Relaxed structures: GaB6As

One point defect at a time was put into GaB6As: B vacancy (site 3 of 12); B vacancy (site 12 of 12); O interstitial. The perfect cell has 32 atoms. Its lattice was held, and the atoms relaxed.

GaB6As (C2), relaxed in r2SCAN:
{"group": "C2", "cell": {"a": 10.515, "b": 12.919, "c": 6.271, "beta": 126.04}, "sites": [["As", "4c", 0.0224, 0.4951, 0.8279], ["As", "4c", 0.2385, 0.9065, 0.482], ["B", "4c", 0.0744, 0.2544, 0.671], ["B", "4c", 0.0753, 0.7444, 0.6689], ["B", "4c", 0.0755, 0.2514, 0.983], ["B", "4c", 0.0756, 0.7482, 0.9806], ["B", "4c", 0.1346, 0.1433, 0.8867], ["B", "4c", 0.1384, 0.8568, 0.8841], ["B", "4c", 0.1492, 0.3598, 0.9087], ["B", "4c", 0.1492, 0.6404, 0.9028], ["B", "4c", 0.2453, 0.1826, 0.7746], ["B", "4c", 0.2461, 0.1777, 0.2175], ["B", "4c", 0.2463, 0.8147, 0.766], ["B", "4c", 0.2483, 0.82, 0.217], ["Ga", "4c", 0.0354, 0.9977, 0.7256], ["Ga", "4c", 0.2209, 0.1069, 0.4722]]}

GaB6As (C2), relaxed in PBE:
{"group": "C2", "cell": {"a": 10.557, "b": 13.004, "c": 6.287, "beta": 125.95}, "sites": [["As", "4c", 0.0242, 0.496, 0.8285], ["As", "4c", 0.2366, 0.9058, 0.4807], ["B", "4c", 0.0746, 0.2551, 0.6709], ["B", "4c", 0.0753, 0.7437, 0.6693], ["B", "4c", 0.0755, 0.2518, 0.9828], ["B", "4c", 0.0756, 0.7476, 0.9805], ["B", "4c", 0.1349, 0.1445, 0.8857], ["B", "4c", 0.1385, 0.8554, 0.8838], ["B", "4c", 0.1499, 0.3596, 0.9095], ["B", "4c", 0.1502, 0.6405, 0.9047], ["B", "4c", 0.2452, 0.1834, 0.7745], ["B", "4c", 0.2457, 0.1781, 0.2159], ["B", "4c", 0.246, 0.8143, 0.7658], ["B", "4c", 0.2475, 0.8197, 0.2162], ["Ga", "4c", 0.0379, 0.9979, 0.7326], ["Ga", "4c", 0.2237, 0.1066, 0.4747]]}

A neutral B vacancy (site 3 of 12) in GaB6As (C2), 32-atom cell, relaxed in r2SCAN:
31
Lattice="-3.7623 0 5.0167 1.545 -6.4597 5.0252 1.545 6.4597 5.0252" pbc="T T T"
Ga -0.754 0.006 1.44
B -0.096 -2.372 3.609
B -0.085 2.445 3.591
Ga -1.277 -1.411 4.911
As -1.093 1.333 5.005
B 1.649 -3.233 5.911
B 1.704 3.199 5.882
As 0.768 0.11 6.111
B -2.199 -2.299 6.427
B -2.188 2.378 6.414
B 1.559 -4.632 6.993
B 1.636 1.798 6.975
B 1.507 4.583 6.966
B 0.554 -3.205 7.365
B 0.547 3.153 7.415
B -1.193 -3.179 7.634
B -1.174 3.15 7.672
B -2.227 -4.625 8.07
B -2.309 -1.828 8.085
B -2.298 1.802 8.075
B -1.989 4.606 8.222
B 1.666 -2.23 8.455
B 1.489 2.31 8.651
As -1.721 0.072 8.995
B -2.385 -3.221 9.207
B -2.322 3.194 9.193
Ga 0.457 -1.457 10.008
As 0.486 1.196 10.082
B -0.573 2.381 11.431
B -0.679 -2.284 11.612
Ga 0.131 0.078 13.655

A neutral B vacancy (site 3 of 12) in GaB6As (C2), 32-atom cell, relaxed in PBE:
31
Lattice="-3.774 0 5.0288 1.558 -6.5019 5.0434 1.558 6.5019 5.0434" pbc="T T T"
Ga -0.729 0.006 1.455
B -0.089 -2.392 3.617
B -0.079 2.463 3.605
Ga -1.287 -1.42 4.916
As -1.091 1.34 5.024
B 1.667 -3.249 5.932
B 1.72 3.218 5.904
As 0.79 0.103 6.154
B -2.203 -2.322 6.448
B -2.191 2.4 6.433
B 1.576 -4.649 7.018
B 1.655 1.818 7.001
B 1.528 4.605 6.993
B 0.564 -3.225 7.395
B 0.559 3.173 7.44
B -1.191 -3.197 7.657
B -1.169 3.169 7.693
B -2.232 -4.638 8.092
B -2.312 -1.842 8.107
B -2.301 1.821 8.096
B -1.988 4.627 8.247
B 1.69 -2.256 8.467
B 1.507 2.334 8.682
As -1.724 0.073 9.015
B -2.387 -3.237 9.234
B -2.324 3.212 9.221
Ga 0.474 -1.488 10.041
As 0.503 1.205 10.117
B -0.562 2.401 11.467
B -0.684 -2.307 11.658
Ga 0.114 0.08 13.686

A neutral B vacancy (site 12 of 12) in GaB6As (C2), 32-atom cell, relaxed in r2SCAN:
31
Lattice="-3.7623 0 5.0167 1.545 -6.4597 5.0252 1.545 6.4597 5.0252" pbc="T T T"
Ga -0.729 0.041 1.506
B -0.099 -2.384 3.629
B -0.116 2.431 3.646
Ga -1.481 -2.016 4.978
As -1.16 1.185 5.005
B 1.706 -3.175 5.897
B 1.527 3.268 5.869
As 1.016 0.157 6.094
B -2.16 2.351 6.42
B -2.305 -2.861 6.601
B 1.687 1.937 6.886
B 1.537 -4.561 7.001
B 1.653 -1.754 6.983
B 1.497 4.587 7.004
B 0.553 -3.095 7.451
B 0.493 3.184 7.467
B -1.227 3.202 7.675
B -1.141 -3.037 7.776
B -2.12 -4.421 7.922
B -2.326 -1.794 8.113
B -2.334 1.849 8.088
B -2.179 4.669 8.096
B 1.534 -2.241 8.635
B 1.58 2.27 8.579
As -1.635 0.089 8.92
B -2.374 -3.174 9.23
B -2.414 3.269 9.19
As 0.555 1.179 10.003
Ga 0.587 -1.358 10.112
B -0.562 -2.325 11.454
Ga 0.233 0.129 13.424

A neutral B vacancy (site 12 of 12) in GaB6As (C2), 32-atom cell, relaxed in PBE:
31
Lattice="-3.774 0 5.0288 1.558 -6.5019 5.0434 1.558 6.5019 5.0434" pbc="T T T"
Ga -0.672 0.039 1.469
B -0.091 -2.402 3.638
B -0.116 2.448 3.653
Ga -1.469 -2.015 5.011
As -1.168 1.194 5.013
B 1.723 -3.19 5.918
B 1.536 3.284 5.889
As 1.036 0.153 6.128
B -2.164 2.372 6.437
B -2.315 -2.901 6.622
B 1.707 1.952 6.92
B 1.556 -4.579 7.025
B 1.674 -1.77 7.008
B 1.518 4.607 7.03
B 0.565 -3.114 7.47
B 0.504 3.202 7.495
B -1.224 3.219 7.7
B -1.136 -3.053 7.794
B -2.125 -4.435 7.944
B -2.329 -1.809 8.129
B -2.339 1.865 8.109
B -2.186 4.686 8.116
B 1.6 2.298 8.617
B 1.551 -2.266 8.66
As -1.634 0.085 8.936
B -2.419 3.284 9.216
B -2.372 -3.187 9.256
Ga 0.598 -1.37 10.145
As 0.568 1.204 10.062
B -0.552 -2.347 11.495
Ga 0.19 0.131 13.489

A neutral O interstitial in GaB6As (C2), 32-atom cell, relaxed in r2SCAN:
33
Lattice="-3.7623 0 5.0167 1.545 -6.4597 5.0252 1.545 6.4597 5.0252" pbc="T T T"
Ga -0.572 0.032 1.66
B -0.153 2.454 3.579
B -0.105 -2.436 3.669
Ga -1.256 -1.386 4.934
As -1.237 1.212 4.892
B 1.719 -3.24 5.796
B 1.625 3.29 5.855
As 0.935 0.075 6.047
B -2.277 -2.234 6.409
B -2.189 2.299 6.36
B 1.666 -1.818 6.865
B 1.608 1.833 6.93
B 1.514 -4.562 6.98
B 1.475 4.6 7.094
B 0.515 -3.144 7.32
B 0.503 3.166 7.427
B -1.235 -3.147 7.54
B -1.228 3.16 7.584
B -2.381 1.855 8.049
B -2.342 -1.844 8.088
B 1.47 -2.263 8.501
B 1.465 2.269 8.627
As -1.716 0.123 8.901
B -2.384 -3.274 9.145
B -2.451 3.288 9.147
O 2.532 -0.24 9.932
As 0.334 1.188 10.007
Ga 0.726 -1.302 10.057
B -0.525 -2.386 11.326
B -0.642 2.448 11.336
B -0.648 -1.882 12.964
B -0.673 1.871 12.989
Ga -0.081 0.001 13.562

A neutral O interstitial in GaB6As (C2), 32-atom cell, relaxed in PBE:
33
Lattice="-3.774 0 5.0288 1.558 -6.5019 5.0434 1.558 6.5019 5.0434" pbc="T T T"
Ga -0.581 0.03 1.671
B -0.149 2.469 3.594
B -0.101 -2.452 3.67
As -1.245 1.228 4.9
Ga -1.245 -1.393 4.954
B 1.728 -3.258 5.823
B 1.645 3.303 5.874
As 0.955 0.066 6.083
B -2.281 -2.254 6.428
B -2.199 2.316 6.379
B 1.683 -1.832 6.9
B 1.528 -4.586 7.008
B 1.633 1.847 6.957
B 1.491 4.62 7.106
B 0.526 -3.161 7.351
B 0.516 3.182 7.449
B -1.232 -3.159 7.567
B -1.226 3.174 7.608
B -2.198 4.596 7.969
B -2.349 -1.853 8.108
B -2.384 1.864 8.072
B 1.496 -2.29 8.538
B 1.489 2.294 8.656
As -1.713 0.112 8.92
B -2.386 -3.286 9.173
B -2.446 3.299 9.175
O 2.534 -0.202 9.942
Ga 0.714 -1.331 10.091
As 0.376 1.204 10.056
B -0.528 -2.414 11.373
B -0.626 2.473 11.375
B -0.66 1.901 13.031
Ga -0.056 0.002 13.574
